Crystal record: Cd3SnTe4 (P4/mmm)

The starting structure is that of Pb3SnTe4 (P4/mmm), with Pb replaced by Cd.

Method
VASP relaxed the cell in PBEsol, with PBE PAW potentials (Cd, Sn_d, Te), a 450 eV cutoff, Gaussian smearing of 0.1 eV. A copy was also relaxed with the machine-learned potential PET-OMAD-S.

Computing times, on virtual CPUs of a shared server
Method | k-points | One run
PBEsol (VASP) | 8×8×3 | 1.7 min on 1 CPU
LAK (VASP) | 8×8×3 | 5.8 min on 2 CPUs
PET-OMAD-S | n/a | under 1 s on 1 CPU
One run is the wall time to compute the 8-atom cell from scratch, at fixed geometry with those k-points, plus any analysis of its bands, orbitals and charges, which differs between methods.

The thermal expansion is from quasi-harmonic theory to first order, for the perfect crystal. Against 85 measured crystals, PBEsol's mean coefficient was typically 8% off in insulators and 12% in metals, mostly too low, and one time in ten a quarter off or more. The phonons were computed in supercells, with k-meshes of their own and a smearing of 0.3 eV. The learned potential's expansion is only a rough guide: typically 10% off PBEsol's, and at times a third or more. A metal's electrons add a small part, which the learned potential leaves out. Against 17 measured crystals, PBEsol was typically 15% off along one axis, and one time in ten a third off or more. The c axis is each cell's own axis of highest symmetry.

Structure
{"space_group": "P4/mmm (No. 123)", "abc_angstrom": [4.304, 4.304, 12.063], "angles": [90, 90, 90], "sites": [["Cd", "2h", 0.5, 0.5, 0.2532], ["Cd", "1b", 0, 0, 0.5], ["Sn", "1a", 0, 0, 0], ["Te", "2g", 0, 0, 0.2538], ["Te", "1c", 0.5, 0.5, 0], ["Te", "1d", 0.5, 0.5, 0.5]]}

Properties
Property | Method and value
Formation energy (eV/atom) | PBEsol gives −0.272
Volume per atom (Å³) | PBEsol gives 27.93, PET-OMAD-S gives 27.86
Mean linear thermal expansion coefficient at 300 K (10⁻⁶/K) | PBEsol gives 20.8, PET-OMAD-S gives 19.9
Thermal expansion coefficient across the c axis at 300 K (10⁻⁶/K) | PBEsol gives 23.0, PET-OMAD-S gives 19.9

It has no band gap in PBEsol.

Stability
At 0 K, PBEsol finds no imaginary vibration at the zone centre.